Computed properties of Ba4Bi7Sb (P2/m)

This crystal was derived from BaBi2 (P21/m; itself a constructed crystal) by relaxing it anew from a structure of space group Fd-3m, then replacing 12.5% of the Bi by Sb in an ordered pattern.

PBEsol: plane-wave DFT, gave the structure
MACE-MPA-0: machine-learned potential, relaxed for itself
r2SCAN: meta-GGA DFT, relaxed for itself

Computing times, on virtual CPUs of a shared AMD EPYC server
Method | k-points | One run
PBEsol | 6×6×5 | 2.1 min on 2 CPUs
r2SCAN | 6×6×5 | 96 s on 2 CPUs
MACE-MPA-0 | n/a | under 1 s on 1 CPU
One run is the wall time to compute the 12-atom cell from scratch, at fixed geometry with those k-points, plus any analysis of its bands, orbitals and charges, which differs between methods.

PBEsol: This metal's shear constants change too much with the k-mesh or smearing to give. The density of states is a broadened average over interpolated bands, and can be 20% or more from the value at the Fermi level itself. The k-mesh alone changes the proportions of a cell here by 6.0%, so axial ratios and single lattice constants are uncertain by about that much.

The crystal is monoclinic (P2/m). Its primitive cell in POSCAR format:
Ba4Bi7Sb
1.0
0.0235 -4.6732 -4.6732
0 -4.7184 4.7184
-9.4388 0.0224 0.0224
Ba Sb Bi
4 1 7
Direct
0.5009 0 0.2464
0.9975 0.5 0.7524
0.9991 0 0.5036
0.5025 0.5 0.9976
0.75 0 0.875
0.25 0.5 0.375
0.25 0 0.875
0.75 0.5 0.375
0.5027 0.7505 0.6268
0.9973 0.2495 0.1232
0.5027 0.2495 0.6268
0.9973 0.7505 0.1232

At 0 K, r2SCAN finds no imaginary vibration at the zone centre, though MACE-MPA-0 finds a vibration that is very soft or unstable.

Formation energy (eV/atom): PBEsol gives −0.633, MACE-MPA-0 gives −0.585, r2SCAN gives −0.665
Volume per atom (Å³): PBEsol gives 34.69, MACE-MPA-0 gives 36.77, r2SCAN gives 36.24
Bulk modulus (GPa): PBEsol gives 42, r2SCAN gives 39
Density of states within 0.4 eV of E_F (states/eV per atom): PBEsol gives 0.52, r2SCAN gives 0.44

It has no band gap in PBEsol, and the states at the Fermi level are mainly Bi p.